Crystal record: Ba2Au2CoO2Se2 (I4/mmm)

Ba2Au2CoO2Se2 was built from Ba2Ag2CoO2Se2 (I4/mmm) by replacing Ag by Au.

Method
PBEsol: plane-wave DFT (our DFT code), gave the structure
PET-OMat-S: machine-learned potential, relaxed for itself
r2SCAN: meta-GGA DFT (our DFT code), relaxed for itself
mBEEF: meta-GGA DFT (VASP), at the PBEsol geometry

Computing times, on virtual CPUs of a shared AMD EPYC server
Method | k-points | One run
PBEsol (our DFT code) | 8×8×8 | 90 s on 1 CPU
r2SCAN (our DFT code) | 8×8×8 | 1.8 min on 1 CPU
mBEEF (VASP) | 8×8×8 | not given
HSE06 (our DFT code) | 8×8×8 | 64 s on 16 CPUs
HSE06 (VASP) | 4×4×4 | not given
PET-OMat-S | n/a | under 1 s on 1 CPU
PBEsol+DMFT (w2dynamics) | 8×8×8 | not given
One run is the wall time to compute the 9-atom cell from scratch, at fixed geometry with those k-points, plus any analysis of its bands, orbitals and charges, which differs between methods. DMFT's k-points and times are for primitive cells, which can have fewer atoms, and one run covers its bands and all the iterations of its loop.

A machine-learned potential finds that this structure, once disturbed, distorts and gains at least 89 meV per atom. mBEEF is a meta-GGA that was fitted to molecules, solids and adsorption together. The density of states is a broadened average over interpolated bands, and can be 20% or more from the value at the Fermi level itself. Bulk Ba2Au2CoO2Se2 was computed with parallel spins. At its relaxed geometry under PBEsol, the lower of two antiparallel starts ends within 15 meV per magnetic atom, so the true order is left open.

Structure
Tetragonal, I4/mmm (No. 139), with a = 4.039 Å, c = 20.776 Å
O 4c (0, 1/2, 0)
Co 2a (0, 0, 0)
Se 4e (0, 0, 0.1593)
Au 4d (0, 1/2, 1/4)
Ba 4e (0, 0, 0.4116)

Properties
Property | Method and value
Formation energy (eV/atom) | PBEsol gives −1.163
Spin moment per atom (μB) | PBEsol gives 0.26, r2SCAN gives 0.33, mBEEF gives 0.30
Volume per atom (Å³) | PBEsol gives 18.83, PET-OMat-S gives 20.38
Bulk modulus (GPa) | PET-OMat-S gives 66
Density of states at E_F (states/eV per atom) | PBEsol gives 0.48, r2SCAN gives 0.06, mBEEF gives 0.25
Highest phonon at Γ (cm⁻¹) | PBEsol gives 387, PET-OMat-S gives 351

It has no band gap in PBEsol, and the states at the Fermi level are mainly Co d. Dynamical mean-field theory (PBEsol+DMFT in w2dynamics; U = 8.1 eV and J = 0.88 eV on Co d; a static U of 8 eV on O p and 3 eV on Se p) describes the paramagnet at 600 K. Such results depend on U and J, and a gap is typically 0.6 eV off. The paramagnet is an insulator, whose states are 10% Co d just below the gap and 8% just above. It has a gap of about 0.9 eV and unscreened d moments of up to 2.9 μB.

Stability
At 0 K, PBEsol finds it unstable, with imaginary vibration at the zone centre (down to 51i cm⁻¹).